Relaxed structures: Mo2S3Te

In Mo2S3Te, one Mo atom in 8 (next to 6 S) was replaced by Nb or Re. All runs used one cell of 24 atoms, in which the atoms and the lattice relaxed.

Nb substituting for Mo (next to 6 S) in Mo2S3Te (P3m1), 1 in 8, relaxed in r2SCAN+D3(BJ) (VASP):
{"group": "P3m1", "cell": {"a": 6.564, "c": 12.576}, "sites": [["Mo", "1a", 0, 0, 0.2697], ["Mo", "3d", 0.0001, 0.5, 0.2694], ["Mo", "3d", 0.1671, 0.3343, 0.7425], ["Nb", "1c", "2/3", "1/3", 0.7424], ["S", "1a", 0, 0, 0.6234], ["S", "1a", 0, 0, 0.8622], ["S", "1c", "2/3", "1/3", 0.3862], ["S", "3d", 0.005, 0.5025, 0.8644], ["S", "3d", 0.005, 0.5025, 0.6215], ["S", "3d", 0.1668, 0.3336, 0.3863], ["Te", "1c", "2/3", "1/3", 0.1159], ["Te", "3d", 0.1666, 0.3331, 0.116]]}

Nb substituting for Mo (next to 6 S) in Mo2S3Te (P3m1), 1 in 8, relaxed in PBE+D3(BJ) (VASP):
{"group": "P3m1", "cell": {"a": 6.514, "c": 12.3}, "sites": [["Mo", "1a", 0, 0, 0.2693], ["Mo", "3d", 0.0001, 0.5, 0.269], ["Mo", "3d", 0.1672, 0.3345, 0.7437], ["Nb", "1c", "2/3", "1/3", 0.7435], ["S", "1a", 0, 0, 0.6211], ["S", "1a", 0, 0, 0.8669], ["S", "1c", "2/3", "1/3", 0.389], ["S", "3d", 0.0049, 0.5025, 0.8692], ["S", "3d", 0.0052, 0.5026, 0.6189], ["S", "3d", 0.1668, 0.3337, 0.3891], ["Te", "1c", "2/3", "1/3", 0.1101], ["Te", "3d", 0.1665, 0.3331, 0.1102]]}

Re substituting for Mo (next to 6 S) in Mo2S3Te (P3m1), 1 in 8, relaxed in r2SCAN+D3(BJ) (VASP):
{"group": "P3m1", "cell": {"a": 6.538, "c": 12.696}, "sites": [["Mo", "1a", 0, 0, 0.2692], ["Mo", "3d", 0.165, 0.33, 0.7424], ["Mo", "3d", 0.5001, 0.0002, 0.2692], ["Re", "1c", "2/3", "1/3", 0.7425], ["S", "1a", 0, 0, 0.622], ["S", "1a", 0, 0, 0.8625], ["S", "1c", "2/3", "1/3", 0.3866], ["S", "3d", 0.1667, 0.3334, 0.3865], ["S", "3d", 0.5015, 0.0031, 0.86], ["S", "3d", 0.5017, 0.0034, 0.6245], ["Te", "1c", "2/3", "1/3", 0.1173], ["Te", "3d", 0.1667, 0.3334, 0.1174]]}

Re substituting for Mo (next to 6 S) in Mo2S3Te (P3m1), 1 in 8, relaxed in PBE+D3(BJ) (VASP):
{"group": "P3m1", "cell": {"a": 6.48, "c": 12.4}, "sites": [["Mo", "1a", 0, 0, 0.269], ["Mo", "3d", 0.0001, 0.5001, 0.2688], ["Mo", "3d", 0.1655, 0.331, 0.7434], ["Re", "1c", "2/3", "1/3", 0.7435], ["S", "1a", 0, 0, 0.6192], ["S", "1a", 0, 0, 0.8672], ["S", "1c", "2/3", "1/3", 0.3898], ["S", "3d", 0.1668, 0.3335, 0.39], ["S", "3d", 0.5011, 0.0022, 0.8656], ["S", "3d", 0.5014, 0.0027, 0.6209], ["Te", "1c", "2/3", "1/3", 0.1115], ["Te", "3d", 0.1667, 0.3334, 0.1113]]}
